Relaxed structures: Sb2Se2Te

In Sb2Se2Te, one Te atom in 7 was replaced by Si or Ge. All runs used one cell of 35 atoms, in which the atoms and the lattice relaxed.

Si substituting for Te in Sb2Se2Te (R-3m), 1 in 7, relaxed in r2SCAN+D3(BJ) (VASP):
{"group": "R-3", "cell": {"a": 10.765, "c": 29.435}, "sites": [["Sb", "6c", 0, 0, 0.4122], ["Sb", "18f", 0.0422, 0.8186, 0.0596], ["Sb", "18f", 0.0472, 0.8043, 0.2602], ["Se", "6c", 0, 0, 0.2096], ["Se", "18f", 0.0466, 0.8138, 0.8819], ["Se", "18f", 0.0532, 0.813, 0.4567], ["Si", "3a", 0, 0, 0], ["Te", "18f", 0.0446, 0.8113, 0.6661]]}

Si substituting for Te in Sb2Se2Te (R-3m), 1 in 7, relaxed in rev-vdW-DF2 (VASP):
{"group": "R-3", "cell": {"a": 10.871, "c": 28.954}, "sites": [["Sb", "6c", 0, 0, 0.4115], ["Sb", "18f", 0.0431, 0.8199, 0.0624], ["Sb", "18f", 0.0489, 0.8064, 0.2595], ["Se", "6c", 0, 0, 0.2073], ["Se", "18f", 0.0463, 0.8132, 0.8783], ["Se", "18f", 0.048, 0.8079, 0.4587], ["Si", "3a", 0, 0, 0], ["Te", "18f", 0.0452, 0.8117, 0.6662]]}

Ge substituting for Te in Sb2Se2Te (R-3m), 1 in 7, relaxed in r2SCAN+D3(BJ) (VASP):
{"group": "R-3", "cell": {"a": 10.788, "c": 29.37}, "sites": [["Ge", "3a", 0, 0, 0], ["Sb", "6c", 0, 0, 0.4108], ["Sb", "18f", 0.0434, 0.8171, 0.0613], ["Sb", "18f", 0.0469, 0.8047, 0.2607], ["Se", "6c", 0, 0, 0.2099], ["Se", "18f", 0.0472, 0.8133, 0.8813], ["Se", "18f", 0.0534, 0.8141, 0.4565], ["Te", "18f", 0.045, 0.8106, 0.6662]]}

Ge substituting for Te in Sb2Se2Te (R-3m), 1 in 7, relaxed in rev-vdW-DF2 (VASP):
{"group": "R-3", "cell": {"a": 10.901, "c": 28.856}, "sites": [["Ge", "3a", 0, 0, 0], ["Sb", "6c", 0, 0, 0.4097], ["Sb", "18f", 0.0444, 0.8185, 0.0648], ["Sb", "18f", 0.0489, 0.8073, 0.2601], ["Se", "6c", 0, 0, 0.2076], ["Se", "18f", 0.0469, 0.8122, 0.8774], ["Se", "18f", 0.0479, 0.8087, 0.4585], ["Te", "18f", 0.0459, 0.8107, 0.6663]]}
